Relaxed structures: Ga4P3Sb

In Ga4P3Sb, every Sb atom was replaced by As or Bi. Each began in the structure of Ga4P3Sb, and the atoms and the lattice relaxed within its symmetry.

Ga4P3Sb (I-42m), relaxed in HSE06 (VASP):
{"group": "I-42m", "cell": {"a": 5.624, "c": 11.218}, "sites": [["Ga", "8i", 0.2325, 0.2325, 0.1313], ["P", "2a", 0, 0, 0], ["P", "4d", 0, 0.5, 0.25], ["Sb", "2b", 0, 0, 0.5]]}

Ga4P3Sb (I-42m), relaxed in LDA (GPAW):
{"group": "I-42m", "cell": {"a": 5.587, "c": 11.143}, "sites": [["Ga", "8i", 0.2335, 0.2335, 0.131], ["P", "2a", 0, 0, 0], ["P", "4d", 0, 0.5, 0.25], ["Sb", "2b", 0, 0, 0.5]]}

Ga4P3As (I-42m), relaxed in HSE06 (VASP):
{"group": "I-42m", "cell": {"a": 5.51, "c": 11.022}, "sites": [["As", "2b", 0, 0, 0.5], ["Ga", "8i", 0.244, 0.244, 0.1271], ["P", "2a", 0, 0, 0], ["P", "4d", 0, 0.5, 0.25]]}

Ga4P3As (I-42m), relaxed in PBEsol (VASP):
{"group": "I-42m", "cell": {"a": 5.491, "c": 10.978}, "sites": [["As", "2b", 0, 0, 0.5], ["Ga", "8i", 0.2436, 0.2436, 0.1273], ["P", "2a", 0, 0, 0], ["P", "4d", 0, 0.5, 0.25]]}

Ga4P3As (I-42m), relaxed in LDA (GPAW):
{"group": "I-42m", "cell": {"a": 5.483, "c": 10.964}, "sites": [["As", "2b", 0, 0, 0.5], ["Ga", "8i", 0.2444, 0.2444, 0.127], ["P", "2a", 0, 0, 0], ["P", "4d", 0, 0.5, 0.25]]}

Ga4P3Bi (I-42m), relaxed in PBEsol (VASP):
{"group": "I-42m", "cell": {"a": 5.65, "c": 11.252}, "sites": [["Bi", "2b", 0, 0, 0.5], ["Ga", "8i", 0.2273, 0.2273, 0.1332], ["P", "2a", 0, 0, 0], ["P", "4d", 0, 0.5, 0.25]]}

Ga4P3Bi (I-42m), relaxed in LDA (GPAW):
{"group": "I-42m", "cell": {"a": 5.63, "c": 11.219}, "sites": [["Bi", "2b", 0, 0, 0.5], ["Ga", "8i", 0.2291, 0.2291, 0.1327], ["P", "2a", 0, 0, 0], ["P", "4d", 0, 0.5, 0.25]]}

Ga4P3As (I-42m), held on the lattice of Ga4P3Sb, relaxed in HSE06 (VASP):
{"group": "I-42m", "cell": {"a": 5.624, "c": 11.219}, "sites": [["As", "2b", 0, 0, 0.5], ["Ga", "8i", 0.2441, 0.2441, 0.127], ["P", "2a", 0, 0, 0], ["P", "4d", 0, 0.5, 0.25]]}

Ga4P3As (I-42m), held on the lattice of Ga4P3Sb, relaxed in PBEsol (VASP):
{"group": "I-42m", "cell": {"a": 5.604, "c": 11.171}, "sites": [["As", "2b", 0, 0, 0.5], ["Ga", "8i", 0.2437, 0.2437, 0.1272], ["P", "2a", 0, 0, 0], ["P", "4d", 0, 0.5, 0.25]]}

Ga4P3As (I-42m), held on the lattice of Ga4P3Sb, relaxed in r2SCAN (VASP):
{"group": "I-42m", "cell": {"a": 5.62, "c": 11.21}, "sites": [["As", "2b", 0, 0, 0.5], ["Ga", "8i", 0.2441, 0.2441, 0.127], ["P", "2a", 0, 0, 0], ["P", "4d", 0, 0.5, 0.25]]}

Ga4P3As (I-42m), held on the lattice of Ga4P3Sb, relaxed in LDA (GPAW):
{"group": "I-42m", "cell": {"a": 5.588, "c": 11.143}, "sites": [["As", "2b", 0, 0, 0.5], ["Ga", "8i", 0.2445, 0.2445, 0.127], ["P", "2a", 0, 0, 0], ["P", "4d", 0, 0.5, 0.25]]}
